Relaxed structures: CdGa2O4

One point defect at a time was put into CdGa2O4: Ga vacancy; Cd-on-Ga antisite. The perfect cell has 28 atoms. Its lattice was held, and the atoms relaxed.

CdGa2O4 (Fd-3m), relaxed in PBE (VASP):
{"group": "Fd-3m", "origin": 2, "cell": {"a": 8.754}, "sites": [["Cd", "8a", 0.125, 0.125, 0.125], ["Ga", "16d", 0, 0, 0.5], ["O", "32e", 0.018, 0.018, 0.732]]}

A neutral Ga vacancy in CdGa2O4 (Fd-3m), 28-atom cell, spin-polarized, relaxed in PBE (VASP):
{"group": "P2/m", "cell": {"a": 6.19, "b": 6.19, "c": 8.754, "beta": 90.0}, "sites": [["Cd", "2m", 0.2661, 0, 0.8716], ["Cd", "2n", 0.2621, 0.5, 0.6266], ["Ga", "1b", 0, 0.5, 0], ["Ga", "1c", 0, 0, 0.5], ["Ga", "1e", 0.5, 0.5, 0], ["Ga", "4o", 0.2362, 0.2506, 0.2471], ["O", "2m", 0.02, 0, 0.263], ["O", "2m", 0.4326, 0, 0.2458], ["O", "2n", 0.0237, 0.5, 0.225], ["O", "2n", 0.4556, 0.5, 0.2323], ["O", "4o", 0.2106, 0.2339, 0.471], ["O", "4o", 0.2506, 0.2871, 0.0148]]}

A neutral Cd-on-Ga antisite in CdGa2O4 (Fd-3m), 28-atom cell, spin-polarized, relaxed in PBE (VASP):
{"group": "P2/m", "cell": {"a": 6.19, "b": 6.19, "c": 8.754, "beta": 90.0}, "sites": [["Cd", "1g", 0.5, 0, 0.5], ["Cd", "2m", 0.2574, 0, 0.8785], ["Cd", "2n", 0.2549, 0.5, 0.6279], ["Ga", "1b", 0, 0.5, 0], ["Ga", "1c", 0, 0, 0.5], ["Ga", "1e", 0.5, 0.5, 0], ["Ga", "4o", 0.2382, 0.2508, 0.2445], ["O", "2m", 0.023, 0, 0.2658], ["O", "2m", 0.4419, 0, 0.2446], ["O", "2n", 0.0283, 0.5, 0.2269], ["O", "2n", 0.4591, 0.5, 0.2315], ["O", "4o", 0.2251, 0.2289, 0.473], ["O", "4o", 0.2487, 0.2888, 0.0155]]}
